Relaxed structures: CdZn2O3

In CdZn2O3, every Cd atom was replaced by Mg, Cu, Sn or Hg. Each began in the structure of CdZn2O3, and the atoms and the lattice relaxed within its symmetry.

CdZn2O3 (P3m1), relaxed in r2SCAN (VASP):
{"group": "P3m1", "cell": {"a": 3.316, "c": 8.356}, "sites": [["Cd", "1a", 0, 0, 0.3255], ["O", "1a", 0, 0, 0.0618], ["O", "1b", "1/3", "2/3", 0.7523], ["O", "1c", "2/3", "1/3", 0.4455], ["Zn", "1b", "1/3", "2/3", 0.9871], ["Zn", "1c", "2/3", "1/3", 0.6778]]}

CdZn2O3 (P3m1), relaxed in LDA (CP2K):
{"group": "P3m1", "cell": {"a": 3.274, "c": 8.266}, "sites": [["Cd", "1a", 0, 0, 0.3248], ["O", "1a", 0, 0, 0.0615], ["O", "1b", "1/3", "2/3", 0.7524], ["O", "1c", "2/3", "1/3", 0.4459], ["Zn", "1b", "1/3", "2/3", 0.9874], ["Zn", "1c", "2/3", "1/3", 0.678]]}

CuZn2O3 (P3m1), relaxed in r2SCAN (VASP):
{"group": "P3m1", "cell": {"a": 3.208, "c": 7.854}, "sites": [["Cu", "1a", 0, 0, 0.3386], ["O", "1a", 0, 0, 0.0814], ["O", "1b", "1/3", "2/3", 0.7483], ["O", "1c", "2/3", "1/3", 0.4128], ["Zn", "1b", "1/3", "2/3", 0.003], ["Zn", "1c", "2/3", "1/3", 0.6658]]}

SnZn2O3 (P3m1), unstable to distortion according to a learned potential, relaxed in r2SCAN (VASP):
{"group": "P3m1", "cell": {"a": 3.269, "c": 8.912}, "sites": [["O", "1a", 0, 0, 0.0388], ["O", "1b", "1/3", "2/3", 0.7508], ["O", "1c", "2/3", "1/3", 0.4632], ["Sn", "1a", 0, 0, 0.3259], ["Zn", "1b", "1/3", "2/3", 0.9797], ["Zn", "1c", "2/3", "1/3", 0.6917]]}

SnZn2O3 (P3m1), unstable to distortion according to a learned potential, relaxed in PBE (VASP):
{"group": "P3m1", "cell": {"a": 3.328, "c": 9.0}, "sites": [["O", "1a", 0, 0, 0.0395], ["O", "1b", "1/3", "2/3", 0.7503], ["O", "1c", "2/3", "1/3", 0.4614], ["Sn", "1a", 0, 0, 0.3264], ["Zn", "1b", "1/3", "2/3", 0.9807], ["Zn", "1c", "2/3", "1/3", 0.6917]]}

HgZn2O3 (P3m1), relaxed in r2SCAN (VASP):
{"group": "P3m1", "cell": {"a": 3.293, "c": 8.619}, "sites": [["Hg", "1a", 0, 0, 0.3154], ["O", "1a", 0, 0, 0.0569], ["O", "1b", "1/3", "2/3", 0.7571], ["O", "1c", "2/3", "1/3", 0.4575], ["Zn", "1b", "1/3", "2/3", 0.9832], ["Zn", "1c", "2/3", "1/3", 0.6799]]}

HgZn2O3 (P3m1), relaxed in LDA (CP2K):
{"group": "P3m1", "cell": {"a": 3.245, "c": 8.53}, "sites": [["Hg", "1a", 0, 0, 0.3147], ["O", "1a", 0, 0, 0.0577], ["O", "1b", "1/3", "2/3", 0.7572], ["O", "1c", "2/3", "1/3", 0.4573], ["Zn", "1b", "1/3", "2/3", 0.9835], ["Zn", "1c", "2/3", "1/3", 0.6797]]}

HgZn2O3 (P3m1), held on the lattice of CdZn2O3, relaxed in r2SCAN (VASP):
{"group": "P3m1", "cell": {"a": 3.316, "c": 8.354}, "sites": [["Hg", "1a", 0, 0, 0.3173], ["O", "1a", 0, 0, 0.0527], ["O", "1b", "1/3", "2/3", 0.7541], ["O", "1c", "2/3", "1/3", 0.4559], ["Zn", "1b", "1/3", "2/3", 0.986], ["Zn", "1c", "2/3", "1/3", 0.6839]]}

HgZn2O3 (P3m1), held on the lattice of CdZn2O3, relaxed in PBE (VASP):
{"group": "P3m1", "cell": {"a": 3.368, "c": 8.445}, "sites": [["Hg", "1a", 0, 0, 0.3186], ["O", "1a", 0, 0, 0.0536], ["O", "1b", "1/3", "2/3", 0.7537], ["O", "1c", "2/3", "1/3", 0.4545], ["Zn", "1b", "1/3", "2/3", 0.9864], ["Zn", "1c", "2/3", "1/3", 0.6832]]}
